Crystal record: PdSi3 (Pmmn)

PdSi3 was derived from PdSn3 (Pmmn) by replacing Sn by Si.

VASP relaxed the cell in r2SCAN, with PBE PAW potentials (Si, Pd), a 500 eV cutoff, Gaussian smearing of 0.1 eV. A copy was also relaxed with PBEsol (GPAW) and the machine-learned potential PET-OMat-S.

Computing times, on virtual CPUs of a shared Intel Xeon server
Method | k-points | One run
r2SCAN (VASP) | 12×7×5 | not given
r2SCAN (GPAW) | 12×7×5 | 6.6 min on 4 CPUs
PBEsol (GPAW) | 12×7×5 | 4.9 min on 2 CPUs
PET-OMat-S | n/a | under 1 s on 1 CPU
One run is the wall time to compute the 8-atom cell from scratch, at fixed geometry with those k-points, plus any analysis of its bands, orbitals and charges, which differs between methods.

A machine-learned potential finds that this structure, once disturbed, distorts and gains at least 96 meV per atom. In a related crystal, the density of states at E_F still moved on a denser k-mesh. The density of states is a broadened average over interpolated bands, and can be 20% or more from the value at the Fermi level itself.

{"space_group": "Pmmn (No. 59, origin choice 1)", "abc_angstrom": [2.87, 5.336, 7.749], "angles": [90, 90, 90], "sites": [["Pd", "2a", 0, 0, 0.18], ["Si", "2b", 0, 0.5, 0.0924], ["Si", "4e", 0, 0.2208, 0.6336]]}

At 0 K, PET-OMat-S finds it unstable, with imaginary vibration at the zone centre (down to 64i cm⁻¹). In r2SCAN it is unstable against its elements.

Formation energy (eV/atom): r2SCAN gives 0.126, PBEsol gives −0.083, PET-OMat-S gives 0.021
Volume per atom (Å³): r2SCAN gives 14.83, PBEsol gives 14.73, PET-OMat-S gives 15.11
Bulk modulus (GPa): PET-OMat-S gives 111
Density of states at E_F (states/eV per atom): r2SCAN gives 0.28, PBEsol gives 0.29

It has no band gap in r2SCAN, and the states at the Fermi level are mainly Pd d and Si p.